Relaxed structures: InGaN2

A uniaxial stress strained InGaN2 along [001]. Positive strain is tensile. Indices refer to the conventional cell of the ordered crystal (Pmc21). The atoms and the rest of the lattice relaxed, so that the only stress is the imposed one.

InGaN2 (Pmc21), -0.5% uniaxial strain along [001], relaxed in PBE (Quantum ESPRESSO) (doubtful):
{"group": "Pmc2_1", "cell": {"a": 3.38, "b": 5.912, "c": 5.481}, "sites": [["Ga", "2b", 0.5, 0.1607, 0.501], ["In", "2a", 0, 0.3269, 0.0025], ["N", "2a", 0, 0.3166, 0.6038], ["N", "2b", 0.5, 0.1441, 0.1427]]}

InGaN2 (Pmc21), -1% uniaxial strain along [001], relaxed in PBE (Quantum ESPRESSO) (doubtful):
{"group": "Pmc2_1", "cell": {"a": 3.386, "b": 5.923, "c": 5.454}, "sites": [["Ga", "2b", 0.5, 0.1606, 0.5015], ["In", "2a", 0, 0.327, 0.0033], ["N", "2a", 0, 0.3165, 0.6032], ["N", "2b", 0.5, 0.1441, 0.142]]}

InGaN2 (Pmc21), -1.5% uniaxial strain along [001], relaxed in PBE (Quantum ESPRESSO) (doubtful):
{"group": "Pmc2_1", "cell": {"a": 3.39, "b": 5.931, "c": 5.426}, "sites": [["Ga", "2b", 0.5, 0.1605, 0.5019], ["In", "2a", 0, 0.327, 0.0042], ["N", "2a", 0, 0.3165, 0.6026], ["N", "2b", 0.5, 0.144, 0.1414]]}

InGaN2 (Pmc21), -1.5% uniaxial strain along [001], other dimensions held, relaxed in PBE (Quantum ESPRESSO) (doubtful):
{"group": "Pmc2_1", "cell": {"a": 3.378, "b": 5.906, "c": 5.426}, "sites": [["Ga", "2b", 0.5, 0.1607, 0.5017], ["In", "2a", 0, 0.3269, 0.0036], ["N", "2a", 0, 0.3165, 0.6028], ["N", "2b", 0.5, 0.144, 0.1418]]}
